Relaxed structures: CdIn2SiN4

In CdIn2SiN4 at 10 GPa, every In atom was replaced by Al, Sc, Ga or Bi. Each began in the structure of CdIn2SiN4, and the atoms and the lattice relaxed at 10 GPa within its symmetry.

CdIn2SiN4 (I-42m), at 10 GPa, relaxed in r2SCAN (our DFT code):
{"group": "I-42m", "cell": {"a": 4.849, "c": 8.757}, "sites": [["Cd", "2a", 0, 0, 0], ["In", "4d", 0, 0.5, 0.25], ["N", "8i", 0.2071, 0.2071, 0.6131], ["Si", "2b", 0, 0, 0.5]]}

CdIn2SiN4 (I-42m), at 10 GPa, relaxed in MS0 (VASP):
{"group": "I-42m", "cell": {"a": 4.848, "c": 8.822}, "sites": [["Cd", "2a", 0, 0, 0], ["In", "4d", 0, 0.5, 0.25], ["N", "8i", 0.2065, 0.2065, 0.6128], ["Si", "2b", 0, 0, 0.5]]}

CdIn2SiN4 (I-42m), at 10 GPa, relaxed in LDA (SIESTA):
{"group": "I-42m", "cell": {"a": 4.813, "c": 8.693}, "sites": [["Cd", "2a", 0, 0, 0], ["In", "4d", 0, 0.5, 0.25], ["N", "8i", 0.2092, 0.2092, 0.6129], ["Si", "2b", 0, 0, 0.5]]}

CdAl2SiN4 (I-42m), at 10 GPa, relaxed in r2SCAN (our DFT code):
{"group": "I-42m", "cell": {"a": 4.521, "c": 8.288}, "sites": [["Al", "4d", 0, 0.5, 0.25], ["Cd", "2a", 0, 0, 0], ["N", "8i", 0.2085, 0.2085, 0.6333], ["Si", "2b", 0, 0, 0.5]]}

CdAl2SiN4 (I-42m), at 10 GPa, relaxed in PBEsol (our DFT code):
{"group": "I-42m", "cell": {"a": 4.509, "c": 8.317}, "sites": [["Al", "4d", 0, 0.5, 0.25], ["Cd", "2a", 0, 0, 0], ["N", "8i", 0.2096, 0.2096, 0.6329], ["Si", "2b", 0, 0, 0.5]]}

CdAl2SiN4 (I-42m), at 10 GPa, relaxed in HSE06 (our DFT code):
{"group": "I-42m", "cell": {"a": 4.513, "c": 8.284}, "sites": [["Al", "4d", 0, 0.5, 0.25], ["Cd", "2a", 0, 0, 0], ["N", "8i", 0.2089, 0.2089, 0.633], ["Si", "2b", 0, 0, 0.5]]}

CdAl2SiN4 (I-42m), at 10 GPa, relaxed in LDA (SIESTA):
{"group": "I-42m", "cell": {"a": 4.479, "c": 8.282}, "sites": [["Al", "4d", 0, 0.5, 0.25], ["Cd", "2a", 0, 0, 0], ["N", "8i", 0.2097, 0.2097, 0.6333], ["Si", "2b", 0, 0, 0.5]]}

CdSc2SiN4 (I-42m), at 10 GPa, relaxed in r2SCAN (our DFT code):
{"group": "I-42m", "cell": {"a": 4.797, "c": 8.625}, "sites": [["Cd", "2a", 0, 0, 0], ["N", "8i", 0.2059, 0.2059, 0.6194], ["Sc", "4d", 0, 0.5, 0.25], ["Si", "2b", 0, 0, 0.5]]}

CdSc2SiN4 (I-42m), at 10 GPa, relaxed in PBEsol (our DFT code):
{"group": "I-42m", "cell": {"a": 4.754, "c": 8.675}, "sites": [["Cd", "2a", 0, 0, 0], ["N", "8i", 0.2075, 0.2075, 0.6196], ["Sc", "4d", 0, 0.5, 0.25], ["Si", "2b", 0, 0, 0.5]]}

CdSc2SiN4 (I-42m), at 10 GPa, relaxed in HSE06 (our DFT code):
{"group": "I-42m", "cell": {"a": 4.789, "c": 8.628}, "sites": [["Cd", "2a", 0, 0, 0], ["N", "8i", 0.2061, 0.2061, 0.6196], ["Sc", "4d", 0, 0.5, 0.25], ["Si", "2b", 0, 0, 0.5]]}

CdSc2SiN4 (I-42m), at 10 GPa, relaxed in LDA (SIESTA):
{"group": "I-42m", "cell": {"a": 4.743, "c": 8.574}, "sites": [["Cd", "2a", 0, 0, 0], ["N", "8i", 0.2077, 0.2077, 0.6202], ["Sc", "4d", 0, 0.5, 0.25], ["Si", "2b", 0, 0, 0.5]]}

CdGa2SiN4 (I-42m), at 10 GPa, relaxed in r2SCAN (our DFT code):
{"group": "I-42m", "cell": {"a": 4.593, "c": 8.378}, "sites": [["Cd", "2a", 0, 0, 0], ["Ga", "4d", 0, 0.5, 0.25], ["N", "8i", 0.2087, 0.2087, 0.628], ["Si", "2b", 0, 0, 0.5]]}

CdGa2SiN4 (I-42m), at 10 GPa, relaxed in PBEsol (our DFT code):
{"group": "I-42m", "cell": {"a": 4.572, "c": 8.422}, "sites": [["Cd", "2a", 0, 0, 0], ["Ga", "4d", 0, 0.5, 0.25], ["N", "8i", 0.21, 0.21, 0.6278], ["Si", "2b", 0, 0, 0.5]]}

CdGa2SiN4 (I-42m), at 10 GPa, relaxed in HSE06 (our DFT code):
{"group": "I-42m", "cell": {"a": 4.584, "c": 8.392}, "sites": [["Cd", "2a", 0, 0, 0], ["Ga", "4d", 0, 0.5, 0.25], ["N", "8i", 0.2091, 0.2091, 0.6277], ["Si", "2b", 0, 0, 0.5]]}

CdGa2SiN4 (I-42m), at 10 GPa, relaxed in LDA (SIESTA):
{"group": "I-42m", "cell": {"a": 4.551, "c": 8.373}, "sites": [["Cd", "2a", 0, 0, 0], ["Ga", "4d", 0, 0.5, 0.25], ["N", "8i", 0.2103, 0.2103, 0.6278], ["Si", "2b", 0, 0, 0.5]]}

CdBi2SiN4 (I-42m), at 10 GPa, relaxed in r2SCAN (our DFT code):
{"group": "I-42m", "cell": {"a": 4.975, "c": 9.669}, "sites": [["Bi", "4d", 0, 0.5, 0.25], ["Cd", "2a", 0, 0, 0], ["N", "8i", 0.2074, 0.2074, 0.5975], ["Si", "2b", 0, 0, 0.5]]}

CdBi2SiN4 (I-42m), at 10 GPa, relaxed in PBEsol (our DFT code):
{"group": "I-42m", "cell": {"a": 4.942, "c": 9.68}, "sites": [["Bi", "4d", 0, 0.5, 0.25], ["Cd", "2a", 0, 0, 0], ["N", "8i", 0.2095, 0.2095, 0.5972], ["Si", "2b", 0, 0, 0.5]]}

CdBi2SiN4 (I-42m), at 10 GPa, relaxed in MS0 (VASP):
{"group": "I-42m", "cell": {"a": 4.975, "c": 9.691}, "sites": [["Bi", "4d", 0, 0.5, 0.25], ["Cd", "2a", 0, 0, 0], ["N", "8i", 0.2069, 0.2069, 0.5976], ["Si", "2b", 0, 0, 0.5]]}

CdBi2SiN4 (I-42m), at 10 GPa, relaxed in HSE06 (our DFT code):
{"group": "I-42m", "cell": {"a": 4.97, "c": 9.64}, "sites": [["Bi", "4d", 0, 0.5, 0.25], ["Cd", "2a", 0, 0, 0], ["N", "8i", 0.2074, 0.2074, 0.5985], ["Si", "2b", 0, 0, 0.5]]}

CdBi2SiN4 (I-42m), at 10 GPa, relaxed in LDA (SIESTA):
{"group": "I-42m", "cell": {"a": 4.933, "c": 9.739}, "sites": [["Bi", "4d", 0, 0.5, 0.25], ["Cd", "2a", 0, 0, 0], ["N", "8i", 0.2105, 0.2105, 0.5949], ["Si", "2b", 0, 0, 0.5]]}
